Relaxed structures: Sn2SiGe3

One point defect at a time was put into Sn2SiGe3: Sn vacancy (site 2 of 2); Ge interstitial. The perfect cell has 24 atoms. Its lattice was held, and the atoms relaxed.

A neutral Sn vacancy (site 2 of 2) in Sn2SiGe3 (P3m1), 24-atom cell, relaxed in PBEsol:
{"group": "P3m1", "cell": {"a": 8.377, "c": 10.286}, "sites": [["Ge", "1a", 0, 0, 0.6139], ["Ge", "1b", "1/3", "2/3", 0.2499], ["Ge", "1c", "2/3", "1/3", 0.9089], ["Ge", "3d", 0.1626, 0.3252, 0.8956], ["Ge", "3d", 0.2554, 0.1277, 0.2659], ["Ge", "3d", 0.5022, 0.0044, 0.588], ["Si", "1c", "2/3", "1/3", 0.6717], ["Si", "3d", 0.1694, 0.3389, 0.6599], ["Sn", "1b", "1/3", "2/3", 0.9898], ["Sn", "3d", 0.3301, 0.1651, 0.0078], ["Sn", "3d", 0.5093, 0.0186, 0.3244]]}

A neutral Ge interstitial in Sn2SiGe3 (P3m1), 24-atom cell, relaxed in PBEsol:
25
Lattice="8.3766 0 0 -4.1883 7.2544 0 0 0 10.2859" pbc="T T T"
Sn 0 0.202 0.036
Ge 4.188 0.133 2.363
Ge -2.064 3.701 2.532
Ge 2.064 3.701 2.532
Ge 0 0.018 2.632
Sn 0 2.453 3.488
Sn 4.188 2.522 3.454
Sn -2.015 6.125 3.477
Sn 2.015 6.125 3.477
Ge 4.188 0.856 5.524
Ge 0 2.488 6.114
Ge -2.117 6.036 6.14
Ge 2.117 6.036 6.14
Si 1.999 1.195 6.831
Si 6.377 1.195 6.831
Si 0 4.869 6.816
Si 4.188 4.908 6.86
Ge 4.188 2.576 7.559
Ge 2.121 1.286 9.237
Ge 6.256 1.286 9.237
Ge 0 4.759 9.189
Ge 4.188 5.108 9.262
Sn 0 7.188 10.057
Sn 2.171 3.724 10.19
Sn 6.206 3.724 10.19
